Relaxed structures: In2Al2As3Sb

The amount of Zn in In2Al2As3Sb was varied, by putting it in place of one Al atom in cells of 48, 32 and 16 atoms. In each cell the atoms and the lattice relaxed.

In2Al2As3Sb (Amm2), relaxed in SG4 (VASP):
{"group": "Amm2", "cell": {"a": 4.216, "b": 8.496, "c": 11.967}, "sites": [["Al", "4d", 0, 0.2384, 0.3706], ["As", "2a", 0, 0, 0.4901], ["As", "4e", 0.5, 0.2489, 0.7601], ["In", "2b", 0.5, 0, 0.1351], ["In", "2b", 0.5, 0, 0.6248], ["Sb", "2a", 0, 0, 0.9886]]}

In2Al2As3Sb (Amm2), relaxed in HSE06 (our DFT code):
{"group": "Amm2", "cell": {"a": 4.236, "b": 8.514, "c": 12.019}, "sites": [["Al", "4d", 0, 0.2396, 0.3708], ["As", "2a", 0, 0, 0.49], ["As", "4e", 0.5, 0.2493, 0.7599], ["In", "2b", 0.5, 0, 0.1344], ["In", "2b", 0.5, 0, 0.6246], ["Sb", "2a", 0, 0, 0.9896]]}

Zn substituting for Al in In2Al2As3Sb (Amm2), 8.33% Zn, relaxed in r2SCAN (our DFT code):
48
Lattice="8.3673 -4.2559 6.0459 -8.3711 4.2582 6.0531 -8.384 -8.5432 0.001" pbc="T T T"
In -6.287 -4.282 1.509
In -2.11 -4.243 1.516
In -6.289 -8.566 1.673
In -2.126 -0.033 1.687
As -10.475 -6.404 3.148
As -6.291 -6.401 3.146
As -2.099 -6.388 3.137
As 2.094 -2.149 3.149
As -6.296 -2.163 3.151
As -2.101 -2.163 3.157
Al -4.203 -10.563 4.457
Al -8.381 -6.509 4.516
Al -4.191 -6.505 4.487
Al -0.01 -6.497 4.505
Al -8.383 -2.035 4.505
Al -4.181 -2.045 4.469
Zn 0.006 -2.008 4.483
Al -4.19 2.027 4.488
As -8.386 -8.537 5.911
As -4.204 -8.541 5.917
As -0.013 -8.544 5.918
Sb -12.577 -4.28 5.906
Sb -8.371 -4.264 5.916
Sb -4.166 -4.271 5.91
Sb 4.158 -4.253 5.891
Sb 0.003 -4.236 5.855
As -8.376 -0.001 5.93
As -4.183 -0.014 5.907
In -6.321 -8.527 7.539
In -2.071 0.014 7.535
In -2.111 -8.544 7.554
In -6.263 0.027 7.563
In -10.476 -4.279 7.708
In -6.27 -4.273 7.713
In -2.046 -4.279 7.706
In 2.056 -4.274 7.712
As -10.468 -6.425 9.196
As -6.285 -6.422 9.198
As -2.105 -6.421 9.197
As -6.291 -2.12 9.186
As -2.1 -2.117 9.18
As 2.082 -2.112 9.184
Al -8.379 -6.318 10.542
Al -4.198 -6.305 10.539
Al -4.199 -2.237 10.529
Al -0.013 -2.227 10.54
As -4.198 -4.271 11.962
Sb -0.028 -0.001 11.972

Zn substituting for Al in In2Al2As3Sb (Amm2), 8.33% Zn, relaxed in PBEsol (our DFT code):
48
Lattice="8.354 -4.2441 6.0196 -8.3572 4.2483 6.0272 -8.3646 -8.5102 -0.0007" pbc="T T T"
In -6.273 -4.265 1.502
In -2.103 -4.224 1.51
In -6.27 -8.537 1.664
In -2.121 -0.035 1.675
As -10.45 -6.378 3.129
As -6.276 -6.375 3.129
As -2.091 -6.36 3.121
As -6.284 -2.155 3.133
As 2.078 -2.147 3.144
As -2.084 -2.157 3.151
Al -4.193 -10.523 4.435
Al -4.173 -2.033 4.445
Al -8.362 -6.486 4.494
Al -4.18 -6.48 4.467
Al -0.006 -6.47 4.486
Al -8.367 -2.02 4.482
Zn 0.004 -1.997 4.462
Al -4.181 2.019 4.465
Sb 0.001 -4.21 5.825
As -4.193 -8.509 5.898
As -0.009 -8.512 5.899
Sb -12.549 -4.261 5.879
Sb -4.162 -4.252 5.885
Sb -8.355 -4.246 5.888
Sb 4.156 -4.238 5.867
As -8.36 0.005 5.913
As -4.175 -0.011 5.889
As -0.002 -0.006 5.887
In -6.305 -8.496 7.506
In -2.103 -8.513 7.52
In -6.251 0.032 7.53
In -2.066 0.015 7.503
In -10.454 -4.258 7.675
In -6.259 -4.253 7.679
In -2.043 -4.261 7.667
In 2.051 -4.26 7.667
As -6.278 -2.104 9.145
As -2.094 -2.105 9.137
As 2.081 -2.104 9.139
As -10.446 -6.402 9.154
As -6.271 -6.4 9.155
As -2.098 -6.4 9.152
Al -8.361 -6.29 10.496
Al -4.186 -6.277 10.492
Al -4.188 -2.223 10.482
Al -0.009 -2.218 10.491
As -4.187 -4.251 11.918
Sb -0.022 0 11.925

Zn substituting for Al in In2Al2As3Sb (Amm2), 8.33% Zn, relaxed in SG4 (VASP):
48
Lattice="8.3249 -4.2406 6.0132 -8.3294 4.2443 6.0223 -8.3443 -8.5188 0.0005" pbc="T T T"
In -6.256 -4.273 1.501
In -2.1 -4.229 1.508
In -6.261 -8.544 1.668
In -2.127 -0.037 1.687
As -10.424 -6.382 3.128
As -6.263 -6.379 3.126
As -2.089 -6.363 3.116
As -6.266 -2.167 3.133
As -2.079 -2.165 3.149
As 2.073 -2.149 3.138
Al -4.185 -10.524 4.43
Al -4.16 -2.036 4.443
Al -8.342 -6.491 4.493
Al -4.172 -6.488 4.462
Al -0.012 -6.48 4.481
Al -8.342 -2.024 4.482
Zn 0.006 -1.989 4.46
Al -4.169 2.016 4.462
Sb 0.004 -4.211 5.807
As -4.186 -8.514 5.888
As -0.015 -8.518 5.889
Sb -12.518 -4.27 5.871
Sb -8.328 -4.251 5.883
Sb -4.141 -4.258 5.877
Sb 4.131 -4.236 5.853
As -8.335 0.001 5.904
As -4.162 -0.015 5.878
As -0.002 0.001 5.878
In -6.292 -8.5 7.499
In -2.103 -8.518 7.513
In -6.23 0.027 7.523
In -2.062 0.016 7.495
In -10.426 -4.269 7.673
In -6.235 -4.262 7.679
In -2.026 -4.266 7.672
In 2.039 -4.263 7.677
As -10.417 -6.414 9.146
As -6.255 -6.41 9.149
As -2.095 -6.409 9.145
As -6.264 -2.107 9.134
As -2.091 -2.103 9.127
As 2.07 -2.097 9.131
Al -8.338 -6.297 10.488
Al -4.176 -6.281 10.483
Al -4.181 -2.232 10.471
Al -0.015 -2.22 10.483
As -4.178 -4.256 11.903
Sb -0.036 0 11.912

Zn substituting for Al in In2Al2As3Sb (Amm2), 8.33% Zn, relaxed in HSE06 (our DFT code):
48
Lattice="8.3587 -4.2521 6.0496 -8.3625 4.2552 6.0575 -8.382 -8.5495 0.0005" pbc="T T T"
In -6.285 -4.287 1.511
In -2.113 -4.247 1.514
In -6.287 -8.569 1.67
In -2.129 -0.032 1.686
As -10.47 -6.411 3.146
As -6.29 -6.406 3.144
As -2.101 -6.391 3.135
As -2.111 -2.166 3.147
As 2.101 -2.148 3.139
As -6.295 -2.168 3.15
Al -4.203 -10.567 4.459
Al -8.378 -6.509 4.523
Al -4.191 -6.507 4.492
Al -0.013 -6.501 4.509
Al -8.379 -2.041 4.51
Al -4.181 -2.05 4.472
Zn 0.005 -2.006 4.484
Al -4.185 2.027 4.493
As -8.383 -8.534 5.926
As -4.205 -8.544 5.924
As -0.017 -8.549 5.926
Sb -12.567 -4.287 5.91
Sb -8.365 -4.267 5.921
Sb -4.164 -4.274 5.914
Sb 0 -4.246 5.863
Sb 4.149 -4.25 5.892
As -8.37 -0.005 5.938
As -4.179 -0.017 5.913
In -6.318 -8.529 7.546
In -2.071 0.016 7.543
In -2.114 -8.547 7.559
In -6.256 0.022 7.564
In -10.469 -4.285 7.713
In -6.265 -4.277 7.718
In -2.048 -4.281 7.715
In 2.052 -4.274 7.721
As -10.461 -6.43 9.199
As -6.282 -6.425 9.201
As -2.107 -6.425 9.199
As -6.288 -2.123 9.188
As -2.1 -2.117 9.183
As 2.079 -2.109 9.187
Al -4.197 -6.31 10.548
Al -4.198 -2.237 10.537
Al -0.015 -2.225 10.549
Al -8.375 -6.326 10.551
As -4.199 -4.274 11.973
Sb -0.03 0 11.982

Zn substituting for Al in In2Al2As3Sb (Amm2), 12.5% Zn, relaxed in r2SCAN (our DFT code):
32
Lattice="0 -8.5479 -0.0029 8.3428 -4.2719 6.0567 -8.3428 -4.2719 6.0567" pbc="T T T"
In -2.109 -8.573 1.69
In 2.109 -8.573 1.69
As -2.085 -10.714 3.142
As 2.085 -10.714 3.142
As -2.076 -6.397 3.136
As 2.076 -6.397 3.136
Al -4.154 -10.581 4.469
Zn 0 -10.552 4.485
Al 4.154 -10.581 4.469
Al -4.162 -6.516 4.488
Al 0 -6.506 4.541
Al 4.162 -6.516 4.488
As -4.16 -8.554 5.912
As 4.16 -8.554 5.912
As 0 -8.549 5.914
Sb -4.15 -4.269 5.903
Sb 4.15 -4.269 5.903
Sb 0 -4.225 5.861
In -2.056 -8.532 7.548
In 2.056 -8.532 7.548
In -6.237 -8.527 7.568
In 6.237 -8.527 7.568
In -2.045 -12.833 7.73
In 2.045 -12.833 7.73
As -2.082 -14.98 9.212
As 2.082 -14.98 9.212
As -2.087 -10.663 9.192
As 2.087 -10.663 9.192
Al 0 -14.853 10.567
Al 0 -10.782 10.554
As 0 -12.815 11.989
Sb 0 -8.547 11.985

Zn substituting for Al in In2Al2As3Sb (Amm2), 12.5% Zn, relaxed in PBEsol (our DFT code):
32
Lattice="0 -8.5212 -0.0049 8.3264 -4.2571 6.0269 -8.3264 -4.2571 6.0269" pbc="T T T"
In -2.106 -8.548 1.677
In 2.106 -8.548 1.677
As -2.068 -10.684 3.131
As 2.068 -10.684 3.131
As -2.07 -6.375 3.116
As 2.07 -6.375 3.116
Al -4.144 -10.545 4.444
Al 4.144 -10.545 4.444
Zn 0 -10.512 4.46
Al -4.153 -6.494 4.465
Al 0 -6.483 4.52
Al 4.153 -6.494 4.465
Sb 0 -4.201 5.827
As -4.151 -8.525 5.89
As 0 -8.529 5.885
As 4.151 -8.525 5.89
Sb -4.143 -4.254 5.875
Sb 4.143 -4.254 5.875
In -6.225 -8.498 7.532
In -2.052 -8.505 7.512
In 2.052 -8.505 7.512
In 6.225 -8.498 7.532
In -2.039 -12.791 7.684
In 2.039 -12.791 7.684
As -2.083 -10.627 9.142
As 2.083 -10.627 9.142
As -2.078 -14.934 9.161
As 2.078 -14.934 9.161
Al 0 -14.803 10.514
Al 0 -10.746 10.499
As 0 -12.772 11.937
Sb 0 -8.519 11.928

Zn substituting for Al in In2Al2As3Sb (Amm2), 12.5% Zn, relaxed in SG4 (VASP):
32
Lattice="0 -8.5258 -0.0038 8.2914 -4.2602 6.0276 -8.2914 -4.2602 6.0276" pbc="T T T"
In -2.102 -8.554 1.689
In 2.102 -8.554 1.689
As -2.06 -10.696 3.129
As 2.06 -10.696 3.129
As -2.059 -6.374 3.114
As 2.059 -6.374 3.114
Al -4.125 -10.549 4.446
Al 4.125 -10.549 4.446
Zn 0 -10.513 4.462
Al -4.133 -6.501 4.464
Al 0 -6.488 4.525
Al 4.133 -6.501 4.464
Sb 0 -4.2 5.819
As -4.132 -8.531 5.885
As 0 -8.531 5.882
As 4.132 -8.531 5.885
Sb -4.12 -4.257 5.87
Sb 4.12 -4.257 5.87
In -6.198 -8.504 7.53
In -2.043 -8.509 7.512
In 2.043 -8.509 7.512
In 6.198 -8.504 7.53
In -2.025 -12.803 7.701
In 2.025 -12.803 7.701
As -2.075 -10.628 9.142
As 2.075 -10.628 9.142
As -2.069 -14.95 9.166
As 2.069 -14.95 9.166
Al 0 -14.811 10.52
Al 0 -10.755 10.501
As 0 -12.779 11.933
Sb 0 -8.525 11.927

Zn substituting for Al in In2Al2As3Sb (Amm2), 25% Zn, relaxed in r2SCAN (our DFT code):
16
Lattice="-8.3159 0 0 4.1579 -4.2511 6.0381 -4.1579 4.2999 6.0725" pbc="T T T"
In -6.198 -0.02 1.704
In -2.118 -0.02 1.704
As -10.393 2.166 3.141
As -6.238 2.166 3.141
As -2.072 -2.175 3.15
As 2.072 -2.175 3.15
Al -4.158 -2.014 4.457
Zn 0 -1.959 4.472
Al -4.158 2.041 4.504
Al -8.316 2.055 4.531
As -4.158 0.006 5.927
As 0 0.02 5.908
In -6.269 0.059 7.551
In -2.047 0.059 7.551
Sb -4.158 0.093 11.906
Sb 0 0.04 11.978

Zn substituting for Al in In2Al2As3Sb (Amm2), 25% Zn, relaxed in PBEsol (our DFT code):
16
Lattice="-8.2821 0 0 4.1411 -4.2362 6.019 -4.1411 4.2834 6.0524" pbc="T T T"
In -6.164 -0.026 1.695
In -2.118 -0.026 1.695
As -2.053 -2.173 3.145
As 2.053 -2.173 3.145
As -10.351 2.158 3.124
As -6.213 2.158 3.124
Al -4.141 -2.007 4.444
Zn 0 -1.943 4.457
Al -8.282 2.049 4.516
Al -4.141 2.035 4.491
As -4.141 0.005 5.915
As 0 0.014 5.892
In -6.243 0.058 7.529
In -2.039 0.058 7.529
Sb 0 0.039 11.943
Sb -4.141 0.104 11.856

Zn substituting for Al in In2Al2As3Sb (Amm2), 25% Zn, relaxed in SG4 (VASP):
16
Lattice="-8.2567 0 0 4.1284 -4.2311 6.0075 -4.1284 4.2923 6.0507" pbc="T T T"
In -6.139 -0.026 1.704
In -2.118 -0.026 1.704
As -2.047 -2.182 3.141
As 2.047 -2.182 3.141
As -10.32 2.164 3.122
As -6.194 2.164 3.122
Al -4.128 -2.003 4.437
Zn 0 -1.921 4.451
Al -4.128 2.039 4.488
Al -8.257 2.059 4.513
As -4.128 0.008 5.902
As 0 0.03 5.883
In -6.224 0.066 7.519
In -2.033 0.066 7.519
Sb -4.128 0.124 11.832
Sb 0 0.049 11.93

Zn substituting for Al in In2Al2As3Sb (Amm2), 25% Zn, relaxed in HSE06 (our DFT code):
16
Lattice="-8.3189 0 0 4.1595 -4.2498 6.0399 -4.1595 4.3101 6.0825" pbc="T T T"
In -6.2 -0.017 1.709
In -2.119 -0.017 1.709
As -2.079 -2.18 3.145
As 2.079 -2.18 3.145
As -10.397 2.17 3.143
As -6.241 2.17 3.143
Al -4.159 -2.01 4.457
Zn 0 -1.949 4.474
Al -4.159 2.049 4.512
Al -8.319 2.062 4.539
As -8.319 0.032 5.924
As -4.159 0.011 5.936
In -6.271 0.066 7.557
In -2.048 0.066 7.557
Sb -4.159 0.096 11.919
Sb 0 0.051 11.986
